Relaxed structures: Sn3GeO4

Hydrostatic pressure was applied to Sn3GeO4. The atoms and the lattice relaxed at each pressure.

Sn3GeO4 (Cm), at 1 GPa, relaxed in rVV10:
{"group": "Cm", "cell": {"a": 5.062, "b": 4.667, "c": 11.681, "beta": 91.47}, "sites": [["Ge", "2a", 0.4627, 0, 0.2265], ["O", "2a", 0.0154, 0.5, 0.0593], ["O", "2a", 0.0831, 0, 0.188], ["O", "2a", 0.4482, 0.5, 0.6771], ["O", "2a", 0.4803, 0, 0.5445], ["Sn", "2a", 0.0278, 0.5, 0.7293], ["Sn", "2a", 0.0788, 0, 0.0029], ["Sn", "2a", 0.4038, 0.5, 0.4894]]}

Sn3GeO4 (Cm), at 2 GPa, relaxed in rVV10 (doubtful):
{"group": "Cm", "cell": {"a": 4.969, "b": 4.676, "c": 11.528, "beta": 91.38}, "sites": [["Ge", "2a", 0.4648, 0, 0.2276], ["O", "2a", 0.0207, 0.5, 0.0588], ["O", "2a", 0.0786, 0, 0.1886], ["O", "2a", 0.4538, 0.5, 0.6779], ["O", "2a", 0.4779, 0, 0.544], ["Sn", "2a", 0.0236, 0.5, 0.7308], ["Sn", "2a", 0.0684, 0, 0.0013], ["Sn", "2a", 0.4121, 0.5, 0.4878]]}

Sn3GeO4 (Cm), at 3 GPa, relaxed in rVV10:
{"group": "Cm", "cell": {"a": 4.928, "b": 4.693, "c": 11.354, "beta": 90.3}, "sites": [["Ge", "2a", 0.4831, 0, 0.2287], ["O", "2a", 0.0748, 0.5, 0.0602], ["O", "2a", 0.1011, 0, 0.1873], ["O", "2a", 0.4454, 0.5, 0.6787], ["O", "2a", 0.471, 0, 0.5426], ["Sn", "2a", 0.0048, 0, 0.0012], ["Sn", "2a", 0.0056, 0.5, 0.732], ["Sn", "2a", 0.4142, 0.5, 0.4863]]}
